Monoclinic Sc3CuPt from first principles

This crystal was modelled from Sc3Pt2 (P-3m1) by making a 1 + 1 superlattice of Pt and Cu (11-20) planes.

Our DFT code relaxed the cell in r2SCAN, with our DFT code's soft PAW datasets, plane waves to 500 eV, Gaussian smearing of 0.1 eV. A copy was also relaxed with the hybrid HSE06 (our DFT code) and PBEsol (our DFT code).

Computing times, on virtual CPUs of a shared AMD EPYC server
Method | k-points | One run
r2SCAN (our DFT code) | 7×5×4 | 68 s on 1 CPU
r2SCAN (VASP) | 7×5×4 | not given
PBEsol (our DFT code) | 7×5×4 | 43 s on 1 CPU
OFR2 (VASP) | 7×5×4 | not given
r2SCAN+SOC (our DFT code) | 7×5×4 | 82 s on 2 CPUs
HSE06 (our DFT code) | 7×5×4 | 57 s on 6 CPUs
One run is the wall time to compute the 10-atom cell from scratch, at fixed geometry with those k-points, plus any analysis of its bands, orbitals and charges, which differs between methods.

HSE06 tends to make a metal's bands too wide and its moments too large, so a GGA is often nearer to measurement. The density of states is a broadened average over interpolated bands, and can be 20% or more from the value at the Fermi level itself.

The crystal is monoclinic (P2/m). Its primitive cell in fractional coordinates:
a, b, c = 4.529, 5.602, 7.897 Å; α, β, γ = 89.96°, 90°, 90°
Sc 0 0 0
Sc 0.5 0 0.5
Sc 0 0.6595 0.6692
Sc 0.5 0.6593 0.1636
Sc 0 0.3405 0.3308
Sc 0.5 0.3407 0.8364
Cu 0 0.15 0.6658
Cu 0 0.85 0.3342
Pt 0.5 0.164 0.1696
Pt 0.5 0.836 0.8304

At 0 K, PBEsol finds no imaginary vibration at the zone centre, though the machine-learned potential PET-MAD-S 1.6 finds it unstable, with imaginary vibration in a supercell of 80 atoms (down to 42i cm⁻¹).

Formation energy (eV/atom): r2SCAN gives −0.643, HSE06 gives −0.664, PBEsol gives −0.563
Volume per atom (Å³): r2SCAN gives 20.04, HSE06 gives 20.32, PBEsol gives 19.54
Bulk modulus (GPa): PBEsol gives 95
Density of states within 0.4 eV of E_F (states/eV per atom): r2SCAN gives 0.76, HSE06 gives 0.54, PBEsol gives 0.90
Shear modulus (GPa): PBEsol gives 38
Debye temperature from elasticity (K): PBEsol gives 295

It has no band gap in r2SCAN, and the states at the Fermi level are mainly Sc d. It has none in HSE06 either.